Monoclinic HfMoS5 from first principles

The starting structure is that of Ta2O5 (P2/m), with Ta replaced by equal parts of Hf and Mo and O replaced by S in one ordered arrangement.

Method
Structure relaxed by PBE in the program VASP. Relaxed separately: the machine-learned potential PET-OMAD-S.

Computing times, on virtual CPUs of a shared server
Method | k-points | One run
PBE (VASP) | 8×8×5 | not given
MS2 (GPAW) | 8×8×5 | 6.1 min on 8 CPUs
PET-OMAD-S | n/a | under 1 s on 1 CPU
One run is the wall time to compute the 7-atom cell from scratch, at fixed geometry with those k-points, plus any analysis of its bands, orbitals and charges, which differs between methods.

A machine-learned potential finds that this structure, once disturbed, distorts and gains at least 76 meV per atom. The density of states is a broadened average over interpolated bands, and can be 20% or more from the value at the Fermi level itself. The formation energy's elemental references include the S8 molecule.

Structure
{"space_group": "Pm (No. 6)", "abc_angstrom": [4.8, 4.557, 7.79], "angles": [90, 95.37, 90], "sites": [["S", "1b", 0.7401, 0.5, 0.7859], ["S", "1b", 0.2001, 0.5, 0.3031], ["S", "1a", 0.2292, 0, 0.8621], ["S", "1a", 0.7494, 0, 0.0985], ["S", "1a", 0.5962, 0, 0.4905], ["Mo", "1a", 0.7173, 0, 0.7684], ["Hf", "1a", 0.2676, 0, 0.1915]]}

Properties
Formation energy (eV/atom): PBE gives −0.573, PET-OMAD-S gives −0.630
Volume per atom (Å³): PBE gives 24.23, PET-OMAD-S gives 22.42
Density of states at E_F (states/eV per atom): PBE gives 0.41

It has no band gap in PBE, and the states at the Fermi level are mainly S p and Mo d.

Stability
At 0 K, PET-OMAD-S finds it unstable, with imaginary vibration at the zone centre (down to 78i cm⁻¹).